Relaxed structures: Sn3Si2

One point defect at a time was put into Sn3Si2: Si vacancy (next to 4 Sn); Sn vacancy (site 3 of 3). The perfect cell has 30 atoms. Its lattice was held, and the atoms relaxed.

Sn3Si2 (R-3m), relaxed in PBEsol (VASP):
{"group": "R-3m", "cell": {"a": 4.311, "c": 52.964}, "sites": [["Si", "6c", 0, 0, 0.0222], ["Si", "6c", 0, 0, 0.2262], ["Sn", "6c", 0, 0, 0.1774], ["Sn", "6c", 0, 0, 0.3712], ["Sn", "6c", 0, 0, 0.4247]]}

A neutral Si vacancy (next to 4 Sn) in Sn3Si2 (R-3m), 30-atom cell, relaxed in PBEsol (VASP):
29
Lattice="0 7.4676 0 -6.4671 3.7338 0 -2.1557 1.2446 17.6547" pbc="T T T"
Sn -1.683 1.534 0.484
Sn -4.79 5.255 0.461
Sn -6.481 8.158 0.484
Si -2.137 1.261 3.107
Si -4.342 4.996 3.095
Si -6.472 8.688 3.107
Sn -2.166 3.74 3.981
Sn -4.314 7.47 3.981
Sn -6.471 11.202 3.981
Sn -2.17 3.742 6.861
Sn -4.3 7.475 6.858
Sn -6.467 11.188 6.858
Si -6.466 6.222 7.708
Si -2.157 6.225 7.742
Si -4.314 9.957 7.742
Si -6.462 6.22 10.083
Si -2.154 6.223 10.108
Si -4.311 9.955 10.108
Sn -2.149 1.253 10.974
Sn -4.305 4.974 10.979
Sn -6.471 8.702 10.974
Sn -6.439 8.718 13.843
Sn -2.147 8.685 13.843
Sn -4.328 4.988 13.855
Si -4.303 7.468 14.659
Si -6.463 11.194 14.659
Sn -2.143 3.726 15.25
Sn -4.308 7.478 17.266
Sn -6.475 11.193 17.266

A neutral Sn vacancy (site 3 of 3) in Sn3Si2 (R-3m), 30-atom cell, relaxed in PBEsol (VASP):
29
Lattice="0 7.4676 0 -6.4671 3.7338 0 -2.1557 1.2446 17.6547" pbc="T T T"
Sn -6.452 8.72 0.493
Sn -2.155 8.695 0.493
Si -4.342 4.996 2.703
Si -6.481 8.727 3.103
Si -2.175 8.717 3.103
Sn -2.249 3.787 3.84
Sn -6.411 3.789 3.863
Sn -4.331 7.391 3.863
Sn -6.461 3.748 6.749
Sn -2.17 3.742 6.738
Sn -4.321 7.455 6.749
Si -6.478 6.229 7.644
Si -2.156 6.228 7.617
Si -4.316 9.955 7.617
Si -6.47 6.225 10.022
Si -2.15 6.225 9.986
Si -4.31 9.951 9.986
Sn -4.295 4.969 10.871
Sn -6.467 8.726 10.881
Sn -2.167 8.705 10.881
Sn -2.148 1.241 13.761
Sn -4.291 4.967 13.757
Sn -6.461 8.707 13.761
Si -6.455 3.755 14.637
Si -4.324 7.446 14.637
Si -2.118 3.712 14.67
Sn -6.443 4.303 17.256
Sn -8.109 7.171 17.312
Sn -4.792 7.162 17.256
